Relaxed structures: CdZn5O6

In CdZn5O6, one Zn atom in 15 (site 2 of 5) was replaced by Fe, Cu or Y. All runs used one cell of 36 atoms, in which the atoms and the lattice relaxed.

Fe substituting for Zn (site 2 of 5) in CdZn5O6 (P3m1), 1 in 15, spin-polarized, relaxed in PBE (GPAW):
{"group": "P31m", "cell": {"a": 5.759, "c": 16.359}, "sites": [["Cd", "1a", 0, 0, 0.3299], ["Cd", "2b", "1/3", "2/3", 0.329], ["Fe", "1a", 0, 0, 0.9937], ["O", "1a", 0, 0, 0.1912], ["O", "1a", 0, 0, 0.5499], ["O", "1a", 0, 0, 0.8741], ["O", "2b", "1/3", "2/3", 0.19], ["O", "2b", "1/3", "2/3", 0.5502], ["O", "2b", "1/3", "2/3", 0.8723], ["O", "3c", 0, 0.3269, 0.0307], ["O", "3c", 0, 0.3328, 0.7114], ["O", "3c", 0, 0.3341, 0.3903], ["Zn", "1a", 0, 0, 0.6709], ["Zn", "2b", "1/3", "2/3", 0.6712], ["Zn", "2b", "1/3", "2/3", 0.9941], ["Zn", "3c", 0, 0.3329, 0.1566], ["Zn", "3c", 0, 0.3336, 0.5105], ["Zn", "3c", 0, 0.3363, 0.8321]]}

Cu substituting for Zn (site 2 of 5) in CdZn5O6 (P3m1), 1 in 15, spin-polarized, relaxed in PBE (GPAW):
{"group": "P31m", "cell": {"a": 5.76, "c": 16.282}, "sites": [["Cd", "1a", 0, 0, 0.3296], ["Cd", "2b", "1/3", "2/3", 0.3291], ["Cu", "1a", 0, 0, 0.9939], ["O", "1a", 0, 0, 0.1924], ["O", "1a", 0, 0, 0.5496], ["O", "1a", 0, 0, 0.8717], ["O", "2b", "1/3", "2/3", 0.1921], ["O", "2b", "1/3", "2/3", 0.55], ["O", "2b", "1/3", "2/3", 0.8709], ["O", "3c", 0, 0.3329, 0.7109], ["O", "3c", 0, 0.3337, 0.3901], ["O", "3c", 0, 0.3377, 0.0311], ["Zn", "1a", 0, 0, 0.672], ["Zn", "2b", "1/3", "2/3", 0.6725], ["Zn", "2b", "1/3", "2/3", 0.9937], ["Zn", "3c", 0, 0.3329, 0.1537], ["Zn", "3c", 0, 0.3335, 0.8336], ["Zn", "3c", 0, 0.3336, 0.5113]]}

Y substituting for Zn (site 2 of 5) in CdZn5O6 (P3m1), 1 in 15, relaxed in PBE (GPAW):
{"group": "P31m", "cell": {"a": 5.832, "c": 16.322}, "sites": [["Cd", "1a", 0, 0, 0.3243], ["Cd", "2b", "1/3", "2/3", 0.3359], ["O", "1a", 0, 0, 0.1678], ["O", "1a", 0, 0, 0.5498], ["O", "1a", 0, 0, 0.8748], ["O", "2b", "1/3", "2/3", 0.1959], ["O", "2b", "1/3", "2/3", 0.5481], ["O", "2b", "1/3", "2/3", 0.8686], ["O", "3c", 0, 0.3239, 0.3898], ["O", "3c", 0, 0.3331, 0.7089], ["O", "3c", 0, 0.3656, 0.0336], ["Y", "1a", 0, 0, 0.0105], ["Zn", "1a", 0, 0, 0.6708], ["Zn", "2b", "1/3", "2/3", 0.6699], ["Zn", "2b", "1/3", "2/3", 0.9897], ["Zn", "3c", 0, 0.3306, 0.511], ["Zn", "3c", 0, 0.3329, 0.8297], ["Zn", "3c", 0, 0.3496, 0.1616]]}
